Relaxed structures: MgZnSSe

Hydrostatic pressure was applied to MgZnSSe. The atoms and the lattice relaxed at each pressure.

MgZnSSe (R3m), relaxed in LDA (SIESTA):
{"group": "R3m", "cell": {"a": 3.973, "c": 39.142}, "sites": [["Mg", "3a", 0, 0, 0.0038], ["Mg", "3a", 0, 0, 0.4965], ["S", "3a", 0, 0, 0.0662], ["S", "3a", 0, 0, 0.8095], ["Se", "3a", 0, 0, 0.312], ["Se", "3a", 0, 0, 0.5619], ["Zn", "3a", 0, 0, 0.2499], ["Zn", "3a", 0, 0, 0.7503]]}

MgZnSSe (R3m), at 0.5 GPa, relaxed in r2SCAN (our DFT code):
{"group": "R3m", "cell": {"a": 3.991, "c": 39.274}, "sites": [["Mg", "3a", 0, 0, 0.5035], ["Mg", "3a", 0, 0, 0.9965], ["S", "3a", 0, 0, 0.1903], ["S", "3a", 0, 0, 0.9342], ["Se", "3a", 0, 0, 0.438], ["Se", "3a", 0, 0, 0.6879], ["Zn", "3a", 0, 0, 0.2496], ["Zn", "3a", 0, 0, 0.75]]}

MgZnSSe (R3m), at 0.5 GPa, relaxed in PBEsol (our DFT code):
{"group": "R3m", "cell": {"a": 3.972, "c": 39.177}, "sites": [["Mg", "3a", 0, 0, 0.5035], ["Mg", "3a", 0, 0, 0.9962], ["S", "3a", 0, 0, 0.1905], ["S", "3a", 0, 0, 0.9338], ["Se", "3a", 0, 0, 0.4379], ["Se", "3a", 0, 0, 0.6882], ["Zn", "3a", 0, 0, 0.2497], ["Zn", "3a", 0, 0, 0.7501]]}

MgZnSSe (R3m), at 0.5 GPa, relaxed in LDA (SIESTA):
{"group": "R3m", "cell": {"a": 3.963, "c": 39.046}, "sites": [["Mg", "3a", 0, 0, 0.5035], ["Mg", "3a", 0, 0, 0.9962], ["S", "3a", 0, 0, 0.1905], ["S", "3a", 0, 0, 0.9338], ["Se", "3a", 0, 0, 0.4381], ["Se", "3a", 0, 0, 0.688], ["Zn", "3a", 0, 0, 0.2498], ["Zn", "3a", 0, 0, 0.7501]]}

MgZnSSe (R3m), at 1 GPa, relaxed in r2SCAN (our DFT code):
{"group": "R3m", "cell": {"a": 3.981, "c": 39.177}, "sites": [["Mg", "3a", 0, 0, 0.5035], ["Mg", "3a", 0, 0, 0.9965], ["S", "3a", 0, 0, 0.1903], ["S", "3a", 0, 0, 0.9341], ["Se", "3a", 0, 0, 0.438], ["Se", "3a", 0, 0, 0.6879], ["Zn", "3a", 0, 0, 0.2497], ["Zn", "3a", 0, 0, 0.75]]}

MgZnSSe (R3m), at 1 GPa, relaxed in PBEsol (our DFT code):
{"group": "R3m", "cell": {"a": 3.961, "c": 39.079}, "sites": [["Mg", "3a", 0, 0, 0.5034], ["Mg", "3a", 0, 0, 0.9962], ["S", "3a", 0, 0, 0.1905], ["S", "3a", 0, 0, 0.9338], ["Se", "3a", 0, 0, 0.4379], ["Se", "3a", 0, 0, 0.6882], ["Zn", "3a", 0, 0, 0.2497], ["Zn", "3a", 0, 0, 0.7501]]}

MgZnSSe (R3m), at 1 GPa, relaxed in LDA (SIESTA):
{"group": "R3m", "cell": {"a": 3.953, "c": 38.954}, "sites": [["Mg", "3a", 0, 0, 0.0039], ["Mg", "3a", 0, 0, 0.4965], ["S", "3a", 0, 0, 0.0662], ["S", "3a", 0, 0, 0.8095], ["Se", "3a", 0, 0, 0.312], ["Se", "3a", 0, 0, 0.5618], ["Zn", "3a", 0, 0, 0.2499], ["Zn", "3a", 0, 0, 0.7502]]}

MgZnSSe (R3m), at 1.5 GPa, relaxed in r2SCAN (our DFT code):
{"group": "R3m", "cell": {"a": 3.97, "c": 39.084}, "sites": [["Mg", "3a", 0, 0, 0.5034], ["Mg", "3a", 0, 0, 0.9964], ["S", "3a", 0, 0, 0.1903], ["S", "3a", 0, 0, 0.9341], ["Se", "3a", 0, 0, 0.4381], ["Se", "3a", 0, 0, 0.6879], ["Zn", "3a", 0, 0, 0.2497], ["Zn", "3a", 0, 0, 0.7501]]}

MgZnSSe (R3m), at 1.5 GPa, relaxed in PBEsol (our DFT code):
{"group": "R3m", "cell": {"a": 3.95, "c": 38.985}, "sites": [["Mg", "3a", 0, 0, 0.5034], ["Mg", "3a", 0, 0, 0.9962], ["S", "3a", 0, 0, 0.1905], ["S", "3a", 0, 0, 0.9338], ["Se", "3a", 0, 0, 0.438], ["Se", "3a", 0, 0, 0.6883], ["Zn", "3a", 0, 0, 0.2497], ["Zn", "3a", 0, 0, 0.7501]]}

MgZnSSe (R3m), at 1.5 GPa, relaxed in LDA (SIESTA):
{"group": "R3m", "cell": {"a": 3.943, "c": 38.865}, "sites": [["Mg", "3a", 0, 0, 0.5035], ["Mg", "3a", 0, 0, 0.9961], ["S", "3a", 0, 0, 0.1905], ["S", "3a", 0, 0, 0.9338], ["Se", "3a", 0, 0, 0.4382], ["Se", "3a", 0, 0, 0.688], ["Zn", "3a", 0, 0, 0.2498], ["Zn", "3a", 0, 0, 0.7501]]}
